Relaxed structures: Mg2C3

In Mg2C3, one Mg atom in 12 was replaced by Sn, Sb or Ba. All runs used one cell of 30 atoms, in which the atoms and the lattice relaxed.

Mg2C3 (started in Pnnm), relaxed in GAM (VASP):
{"group": "P2_1/c", "cell": {"a": 3.74, "b": 6.426, "c": 6.469, "beta": 125.31}, "sites": [["C", "2a", 0, 0, 0], ["C", "4e", 0.2069, 0.1182, 0.2066], ["Mg", "4e", 0.3914, 0.7092, 0.8917]]}

Sn substituting for Mg in Mg2C3 (Pnnm), 1 in 12, relaxed in r2SCAN (VASP) (doubtful: the result may have an error that comes from the set-up or the analysis):
30
Lattice="-0.2408 -6.7196 0.0524 -5.2265 -0.1637 -3.711 5.2451 0.2571 -7.4441" pbc="T T T"
Mg -0.688 -4.754 -9.3
C 1.478 -4.136 -9.314
Mg 0.439 -2.035 -9.072
C 4.057 -5.615 -7.459
C -1.288 -5.9 -7.438
Mg 1.93 -5.282 -7.448
Mg -2.107 -1.282 -7.369
C 1.135 -0.698 -7.371
C 5.051 0.022 -7.42
C 0.045 0.06 -7.43
Mg 3.258 -1.421 -7.327
Mg -0.652 -4.547 -5.732
C 1.431 -3.983 -5.694
C -2.627 -3.246 -5.568
C -1.602 -2.427 -5.551
C -3.653 -4.109 -5.55
C 2.503 -3.225 -5.523
Mg 0.518 -1.805 -5.505
C 3.575 -2.47 -5.358
Sn -3.112 -5.569 -3.788
Mg 1.805 -5.068 -3.765
C -0.135 -6.434 -3.67
C -0.899 -5.354 -3.732
Mg -2.569 -1.699 -3.673
C 0.999 -0.68 -3.654
C -4.735 -1.514 -3.615
Mg 0.325 -1.95 -1.974
C -2.757 -3.519 -1.85
C -1.751 -2.672 -1.864
Mg -0.569 -4.639 -1.7

Sn substituting for Mg in Mg2C3 (Pnnm), 1 in 12, relaxed in PBEsol (VASP) (doubtful: the result may have an error that comes from the set-up or the analysis):
30
Lattice="-0.2238 -6.6878 0.094 -5.2429 -0.1261 -3.7091 5.2439 0.289 -7.4196" pbc="T T T"
Mg -0.689 -4.677 -9.273
C 1.475 -4.066 -9.275
Mg 0.441 -1.976 -9.002
C -1.286 -5.825 -7.422
C 4.057 -5.588 -7.437
Mg 1.931 -5.219 -7.418
C 5.073 0.044 -7.383
C 0.033 0.107 -7.411
Mg 3.249 -1.351 -7.262
Mg -2.122 -1.217 -7.322
C 1.128 -0.647 -7.306
Mg -0.659 -4.486 -5.713
C 1.426 -3.935 -5.663
C -3.673 -4.037 -5.558
C -2.638 -3.18 -5.553
C 2.508 -3.183 -5.487
C -1.6 -2.367 -5.513
Mg 0.514 -1.76 -5.453
C 3.589 -2.434 -5.317
Sn -3.166 -5.509 -3.802
Mg 1.824 -5.044 -3.755
C -0.956 -5.324 -3.731
C -0.153 -6.377 -3.626
Mg -2.522 -1.664 -3.619
C -4.684 -1.459 -3.556
C 0.999 -0.627 -3.604
Mg 0.344 -1.916 -1.93
C -2.749 -3.488 -1.817
C -1.732 -2.643 -1.811
Mg -0.569 -4.619 -1.695

Sn substituting for Mg in Mg2C3 (Pnnm), 1 in 12, relaxed in GAM (VASP) (doubtful: the result may have an error that comes from the set-up or the analysis):
30
Lattice="-0.2487 -6.8088 0.0269 -5.2329 -0.1862 -3.7529 5.254 0.2376 -7.5292" pbc="T T T"
Mg -0.692 -4.842 -9.401
C 1.474 -4.214 -9.397
C 2.48 -3.332 -9.402
Mg 0.425 -2.067 -9.225
C -0.204 -6.772 -7.487
C -1.284 -5.987 -7.517
C 4.079 -5.674 -7.537
Mg 1.942 -5.356 -7.526
Mg -2.12 -1.348 -7.476
C 1.123 -0.748 -7.485
C 5.047 0.022 -7.516
Mg 3.247 -1.483 -7.448
Mg -0.642 -4.641 -5.775
C 1.447 -4.067 -5.75
C -3.662 -4.196 -5.618
C -2.638 -3.33 -5.65
C 2.506 -3.279 -5.602
C -1.614 -2.496 -5.648
Mg 0.509 -1.85 -5.598
C 3.567 -2.496 -5.459
Sn -3.102 -5.677 -3.806
C -0.864 -5.453 -3.765
Mg 1.819 -5.115 -3.802
Mg -2.583 -1.8 -3.754
C -0.117 -6.553 -3.733
C -4.756 -1.53 -3.704
C 0.983 -0.753 -3.726
Mg 0.307 -1.982 -2.014
C -1.768 -2.712 -1.908
Mg -0.576 -4.702 -1.736

Sb substituting for Mg in Mg2C3 (Pnnm), 1 in 12, relaxed in r2SCAN (VASP) (doubtful: the result may have an error that comes from the set-up or the analysis):
30
Lattice="-0.2362 -6.6975 0.1742 -5.2571 -0.0926 -3.7596 5.2194 0.3809 -7.4813" pbc="T T T"
Mg -0.753 -4.582 -9.296
C 1.457 -4.027 -9.313
C 2.47 -3.14 -9.228
Mg 0.38 -1.877 -9.08
C -1.302 -5.733 -7.433
C 4.023 -5.513 -7.431
Mg 1.891 -5.163 -7.438
Mg -2.14 -1.143 -7.357
C 1.088 -0.576 -7.365
C 5.035 0.125 -7.437
C -0.224 -6.503 -7.313
Mg 3.205 -1.277 -7.275
C -3.76 -3.771 -5.847
Mg -0.736 -4.391 -5.662
C 1.389 -3.871 -5.698
C -2.691 -3.023 -5.725
C 2.464 -3.122 -5.517
C -1.606 -2.263 -5.543
Mg 0.473 -1.678 -5.496
C 3.547 -2.376 -5.344
Mg 1.848 -4.961 -3.787
C -0.996 -5.258 -3.66
C 1.008 -0.503 -3.653
C -0.164 -6.296 -3.583
Mg -2.595 -1.869 -3.62
C -4.728 -1.443 -3.585
Sb -3.079 -5.718 -3.528
Mg 0.284 -1.814 -1.966
C -1.747 -2.69 -1.745
Mg -0.42 -4.605 -1.589

Sb substituting for Mg in Mg2C3 (Pnnm), 1 in 12, relaxed in PBEsol (VASP) (doubtful: the result may have an error that comes from the set-up or the analysis):
30
Lattice="-0.2324 -6.6698 0.2081 -5.2633 -0.0696 -3.7479 5.2172 0.4152 -7.4496" pbc="T T T"
Mg -0.759 -4.519 -9.266
C 1.45 -3.973 -9.285
C 2.472 -3.095 -9.165
Mg 0.388 -1.831 -9.006
C -1.318 -5.669 -7.415
C 4.006 -5.491 -7.404
Mg 1.883 -5.107 -7.414
C 5.059 0.154 -7.393
C -0.235 -6.432 -7.252
Mg -2.155 -1.085 -7.309
C 1.078 -0.525 -7.297
Mg 3.195 -1.202 -7.209
C -3.758 -3.765 -5.774
Mg -0.74 -4.335 -5.658
C 1.381 -3.815 -5.674
C -2.699 -2.986 -5.674
C 2.465 -3.073 -5.485
C -1.618 -2.211 -5.506
Mg 0.462 -1.634 -5.444
C 3.556 -2.335 -5.303
Mg 1.837 -4.925 -3.773
C -1.02 -5.209 -3.669
Sb -3.114 -5.659 -3.566
Mg -2.536 -1.823 -3.551
C 0.991 -0.476 -3.593
C -0.184 -6.244 -3.544
C -4.666 -1.395 -3.519
Mg 0.304 -1.806 -1.91
C -1.732 -2.682 -1.681
Mg -0.437 -4.601 -1.575

Sb substituting for Mg in Mg2C3 (Pnnm), 1 in 12, relaxed in GAM (VASP) (doubtful: the result may have an error that comes from the set-up or the analysis):
30
Lattice="-0.2402 -6.7931 0.1265 -5.2698 -0.1247 -3.8102 5.2193 0.3342 -7.5598" pbc="T T T"
Mg -0.756 -4.701 -9.411
C 1.467 -4.161 -9.422
C 2.454 -3.238 -9.367
Mg 0.353 -1.924 -9.251
C -1.296 -5.846 -7.516
C 4.049 -5.592 -7.502
Mg 1.902 -5.274 -7.516
Mg -2.159 -1.248 -7.473
C 1.071 -0.658 -7.495
C 5.02 0.097 -7.534
C -0.233 -6.648 -7.443
Mg 3.193 -1.382 -7.411
C -3.798 -3.861 -5.962
C 1.403 -3.987 -5.76
C -2.716 -3.128 -5.823
Mg -0.734 -4.507 -5.704
C 2.464 -3.206 -5.597
C -1.625 -2.368 -5.644
Mg 0.457 -1.747 -5.603
C 3.537 -2.433 -5.443
Mg 1.872 -5.034 -3.827
C -0.159 -6.439 -3.663
C -0.995 -5.394 -3.684
Mg -2.63 -1.93 -3.733
C -4.78 -1.488 -3.71
C 1.003 -0.574 -3.75
Sb -3.052 -5.822 -3.504
Mg 0.269 -1.867 -2.031
C -1.777 -2.719 -1.832
Mg -0.429 -4.673 -1.633

Ba substituting for Mg in Mg2C3 (Pnnm), 1 in 12, relaxed in r2SCAN (VASP):
30
Lattice="0.069 -6.4444 -0.0088 -5.333 0.0506 -3.8574 5.3418 -0.0666 -7.7272" pbc="T T T"
Mg 0.52 -1.797 -9.553
Mg -0.552 -4.515 -9.467
C 2.607 -3.158 -9.344
C 1.468 -3.756 -9.093
C 0.089 -6.44 -7.694
C -1.043 -5.743 -7.687
C 4.475 -5.702 -7.712
Mg -2.054 -1.405 -7.705
Mg 3.278 -1.439 -7.733
C 1.148 -0.699 -7.685
Mg 2.265 -5.138 -7.592
C -2.665 -3.157 -6.097
Mg -0.462 -4.652 -5.798
C 1.638 -4.063 -5.785
C 2.7 -3.281 -5.781
C -1.507 -2.564 -5.785
C 3.765 -2.486 -5.786
Mg 0.636 -1.947 -5.825
Mg 2.177 -5.192 -3.973
C -0.906 -5.823 -3.902
Mg -2.102 -1.339 -3.925
C -4.337 -0.976 -3.898
C 1.216 -0.848 -3.936
C 0.125 -0.12 -3.912
Ba -3.265 -4.628 -3.83
C 1.512 -3.799 -2.436
Mg -0.501 -4.572 -2.089
Mg 0.499 -1.861 -2.069
C -1.596 -2.511 -2.008
C 0.004 -0.15 -0.013

Ba substituting for Mg in Mg2C3 (Pnnm), 1 in 12, relaxed in PBEsol (VASP):
30
Lattice="0.0715 -6.4366 -0.0064 -5.3366 0.0539 -3.8433 5.3443 -0.0657 -7.6974" pbc="T T T"
Mg 0.524 -1.792 -9.52
Mg -0.553 -4.51 -9.44
C 2.607 -3.155 -9.31
C 1.463 -3.758 -9.065
C 0.093 -6.431 -7.664
C -1.043 -5.734 -7.657
C 4.483 -5.68 -7.673
Mg -2.055 -1.401 -7.674
Mg 3.283 -1.431 -7.705
C 1.155 -0.699 -7.656
Mg 2.271 -5.133 -7.562
C -2.669 -3.153 -6.069
Mg -0.465 -4.644 -5.77
C 1.635 -4.056 -5.76
C 2.703 -3.274 -5.758
C -1.506 -2.56 -5.759
C 3.772 -2.477 -5.767
Mg 0.636 -1.945 -5.806
Mg 2.181 -5.19 -3.955
C -0.915 -5.814 -3.883
Mg -2.107 -1.335 -3.91
C -4.329 -0.963 -3.884
C 1.217 -0.849 -3.922
C -5.324 -0.084 -3.853
C 0.119 -0.119 -3.897
Ba -3.258 -4.621 -3.815
C 1.506 -3.801 -2.417
Mg -0.507 -4.566 -2.071
Mg 0.499 -1.858 -2.058
C -1.595 -2.503 -2.001

Ba substituting for Mg in Mg2C3 (Pnnm), 1 in 12, relaxed in GAM (VASP):
30
Lattice="0.0668 -6.4933 -0.0039 -5.357 0.0519 -3.888 5.3661 -0.0591 -7.7888" pbc="T T T"
Mg 0.523 -1.816 -9.627
Mg -0.551 -4.539 -9.532
C 2.624 -3.177 -9.436
C 1.483 -3.785 -9.184
C 0.084 -6.485 -7.754
C -1.043 -5.771 -7.751
C 4.486 -5.743 -7.777
Mg -2.069 -1.406 -7.767
Mg 3.287 -1.448 -7.786
Mg 2.262 -5.166 -7.656
C 1.143 -0.707 -7.742
C -2.673 -3.173 -6.128
Mg 0.634 -1.95 -5.86
Mg -0.459 -4.684 -5.848
C 1.65 -4.092 -5.831
C 2.712 -3.301 -5.824
C -1.516 -2.564 -5.833
C 3.776 -2.498 -5.825
Mg 2.183 -5.215 -4.001
C 1.22 -0.85 -3.953
C -0.905 -5.859 -3.936
Ba -3.29 -4.685 -3.862
Mg -2.112 -1.343 -3.947
C -4.367 -0.983 -3.919
C 0.128 -0.113 -3.939
C 1.528 -3.828 -2.44
Mg -0.496 -4.602 -2.117
Mg 0.507 -1.881 -2.072
C -1.602 -2.522 -2.021
C -0.006 -0.153 -0.01
